Relaxed structures: FeCo2Ga

In FeCo2Ga, one Ga atom in 8 was replaced by W, Re or Ir. All runs used one cell of 32 atoms, in which the atoms and the lattice relaxed.

FeCo2Ga (Fm-3m), spin-polarized, relaxed in r2SCAN+rVV10:
{"group": "Fm-3m", "cell": {"a": 5.653}, "sites": [["Co", "8c", 0.25, 0.25, 0.25], ["Fe", "4a", 0, 0, 0], ["Ga", "4b", 0, 0, 0.5]]}

W substituting for Ga in FeCo2Ga (Fm-3m), 1 in 8, spin-polarized, relaxed in r2SCAN:
{"group": "Fm-3m", "cell": {"a": 11.404}, "sites": [["Co", "32f", 0.1243, 0.1243, 0.3757], ["Co", "32f", 0.1254, 0.1254, 0.1254], ["Fe", "8c", 0.25, 0.25, 0.25], ["Fe", "24e", 0, 0, 0.2464], ["Ga", "4a", 0, 0, 0], ["Ga", "24d", 0, 0.25, 0.25], ["W", "4b", 0, 0, 0.5]]}

W substituting for Ga in FeCo2Ga (Fm-3m), 1 in 8, spin-polarized, relaxed in PBEsol:
{"group": "Fm-3m", "cell": {"a": 11.32}, "sites": [["Co", "32f", 0.1251, 0.1251, 0.3749], ["Co", "32f", 0.1254, 0.1254, 0.1254], ["Fe", "8c", 0.25, 0.25, 0.25], ["Fe", "24e", 0, 0, 0.2479], ["Ga", "4a", 0, 0, 0], ["Ga", "24d", 0, 0.25, 0.25], ["W", "4b", 0, 0, 0.5]]}

Re substituting for Ga in FeCo2Ga (Fm-3m), 1 in 8, spin-polarized, relaxed in r2SCAN:
{"group": "Fm-3m", "cell": {"a": 11.4}, "sites": [["Co", "32f", 0.1239, 0.1239, 0.3761], ["Co", "32f", 0.1255, 0.1255, 0.1255], ["Fe", "8c", 0.25, 0.25, 0.25], ["Fe", "24e", 0, 0, 0.2467], ["Ga", "4a", 0, 0, 0], ["Ga", "24d", 0, 0.25, 0.25], ["Re", "4b", 0, 0, 0.5]]}

Re substituting for Ga in FeCo2Ga (Fm-3m), 1 in 8, spin-polarized, relaxed in PBEsol:
{"group": "Fm-3m", "cell": {"a": 11.299}, "sites": [["Co", "32f", 0.1253, 0.1253, 0.1253], ["Co", "32f", 0.1257, 0.1257, 0.3743], ["Fe", "8c", 0.25, 0.25, 0.25], ["Fe", "24e", 0, 0, 0.2506], ["Ga", "4a", 0, 0, 0], ["Ga", "24d", 0, 0.25, 0.25], ["Re", "4b", 0, 0, 0.5]]}

Ir substituting for Ga in FeCo2Ga (Fm-3m), 1 in 8, spin-polarized, relaxed in r2SCAN:
{"group": "Fm-3m", "cell": {"a": 11.41}, "sites": [["Co", "32f", 0.1247, 0.1247, 0.3753], ["Co", "32f", 0.1253, 0.1253, 0.1253], ["Fe", "8c", 0.25, 0.25, 0.25], ["Fe", "24e", 0, 0, 0.2469], ["Ga", "4a", 0, 0, 0], ["Ga", "24d", 0, 0.25, 0.25], ["Ir", "4b", 0, 0, 0.5]]}

Ir substituting for Ga in FeCo2Ga (Fm-3m), 1 in 8, spin-polarized, relaxed in PBEsol:
{"group": "Fm-3m", "cell": {"a": 11.296}, "sites": [["Co", "32f", 0.1248, 0.1248, 0.1248], ["Co", "32f", 0.1272, 0.1272, 0.3728], ["Fe", "8c", 0.25, 0.25, 0.25], ["Fe", "24e", 0, 0, 0.2533], ["Ga", "4a", 0, 0, 0], ["Ga", "24d", 0, 0.25, 0.25], ["Ir", "4b", 0, 0, 0.5]]}

Ir substituting for Ga in FeCo2Ga (Fm-3m), 1 in 8, spin-polarized, relaxed in r2SCAN+rVV10:
{"group": "Fm-3m", "cell": {"a": 11.375}, "sites": [["Co", "32f", 0.1248, 0.1248, 0.3752], ["Co", "32f", 0.1253, 0.1253, 0.1253], ["Fe", "8c", 0.25, 0.25, 0.25], ["Fe", "24e", 0, 0, 0.247], ["Ga", "4a", 0, 0, 0], ["Ga", "24d", 0, 0.25, 0.25], ["Ir", "4b", 0, 0, 0.5]]}
